Relaxed structures: InVO4

In InVO4, every V atom was replaced by Nb or Ta. Each began in the structure of InVO4, and the atoms and the lattice relaxed within its symmetry.

InNbO4 (C2/m), relaxed in r2SCAN:
{"group": "C2/m", "cell": {"a": 10.088, "b": 9.241, "c": 8.008, "beta": 113.52}, "sites": [["In", "4g", 0, 0.2002, 0], ["In", "4i", 0.2005, 0, 0.3506], ["Nb", "4h", 0, 0.2108, 0.5], ["Nb", "4i", 0.211, 0, 0.8527], ["O", "4i", 0.1457, 0, 0.5834], ["O", "4i", 0.1476, 0, 0.0615], ["O", "8j", 0.0004, 0.1469, 0.2611], ["O", "8j", 0.153, 0.3305, 0.5767], ["O", "8j", 0.1695, 0.3468, 0.0863]]}

InNbO4 (C2/m), relaxed in PBEsol:
{"group": "C2/m", "cell": {"a": 10.069, "b": 9.212, "c": 8.022, "beta": 113.63}, "sites": [["In", "4g", 0, 0.2003, 0], ["In", "4i", 0.2009, 0, 0.3506], ["Nb", "4h", 0, 0.2088, 0.5], ["Nb", "4i", 0.2093, 0, 0.8518], ["O", "4i", 0.1447, 0, 0.5826], ["O", "4i", 0.1479, 0, 0.0616], ["O", "8j", 0.0004, 0.1465, 0.7392], ["O", "8j", 0.1531, 0.3295, 0.5762], ["O", "8j", 0.1704, 0.3466, 0.0874]]}

InTaO4 (C2/m), relaxed in r2SCAN:
{"group": "C2/m", "cell": {"a": 10.078, "b": 9.22, "c": 8.015, "beta": 113.68}, "sites": [["In", "4g", 0, 0.2031, 0], ["In", "4i", 0.2036, 0, 0.3511], ["O", "4i", 0.144, 0, 0.5817], ["O", "4i", 0.1475, 0, 0.0619], ["O", "8j", 0.0019, 0.1457, 0.74], ["O", "8j", 0.1535, 0.3292, 0.5751], ["O", "8j", 0.1707, 0.3464, 0.0873], ["Ta", "4h", 0, 0.2076, 0.5], ["Ta", "4i", 0.2078, 0, 0.853]]}

InTaO4 (C2/m), relaxed in PBEsol:
{"group": "C2/m", "cell": {"a": 10.067, "b": 9.202, "c": 8.034, "beta": 113.78}, "sites": [["In", "4g", 0, 0.203, 0], ["In", "4i", 0.2037, 0, 0.351], ["O", "4i", 0.1433, 0, 0.5812], ["O", "4i", 0.1477, 0, 0.062], ["O", "8j", 0.0024, 0.1453, 0.7403], ["O", "8j", 0.1538, 0.3285, 0.5749], ["O", "8j", 0.1712, 0.3461, 0.0879], ["Ta", "4h", 0, 0.2062, 0.5], ["Ta", "4i", 0.2066, 0, 0.8524]]}

InTaO4 (C2/m), relaxed in r2SCAN+D3(BJ):
{"group": "C2/m", "cell": {"a": 10.058, "b": 9.201, "c": 8.001, "beta": 113.68}, "sites": [["In", "4g", 0, 0.2031, 0], ["In", "4i", 0.2035, 0, 0.351], ["O", "4i", 0.144, 0, 0.5815], ["O", "4i", 0.1477, 0, 0.0621], ["O", "8j", 0.0021, 0.1458, 0.7403], ["O", "8j", 0.1538, 0.3291, 0.5751], ["O", "8j", 0.1707, 0.3461, 0.0875], ["Ta", "4h", 0, 0.2076, 0.5], ["Ta", "4i", 0.2077, 0, 0.853]]}

InTaO4 (C2/m), held on the lattice of InVO4, relaxed in r2SCAN:
{"group": "C2/m", "cell": {"a": 10.306, "b": 9.429, "c": 7.059, "beta": 104.81}, "sites": [["In", "4g", 0, 0.1896, 0], ["In", "4i", 0.2184, 0, 0.346], ["O", "4i", 0.1371, 0, 0.0269], ["O", "4i", 0.1646, 0, 0.6122], ["O", "8j", 0.0545, 0.1483, 0.2927], ["O", "8j", 0.138, 0.3449, 0.6221], ["O", "8j", 0.1445, 0.3412, 0.0547], ["Ta", "4h", 0, 0.2323, 0.5], ["Ta", "4i", 0.239, 0.5, 0.1272]]}

InTaO4 (C2/m), held on the lattice of InVO4, relaxed in PBEsol:
{"group": "C2/m", "cell": {"a": 10.307, "b": 9.429, "c": 7.058, "beta": 104.85}, "sites": [["In", "4g", 0, 0.191, 0], ["In", "4i", 0.2201, 0, 0.3454], ["O", "4i", 0.1366, 0, 0.0263], ["O", "4i", 0.1606, 0, 0.6089], ["O", "8j", 0.0561, 0.1483, 0.2917], ["O", "8j", 0.1371, 0.3438, 0.6226], ["O", "8j", 0.1456, 0.3417, 0.0563], ["Ta", "4h", 0, 0.2297, 0.5], ["Ta", "4i", 0.241, 0.5, 0.1297]]}
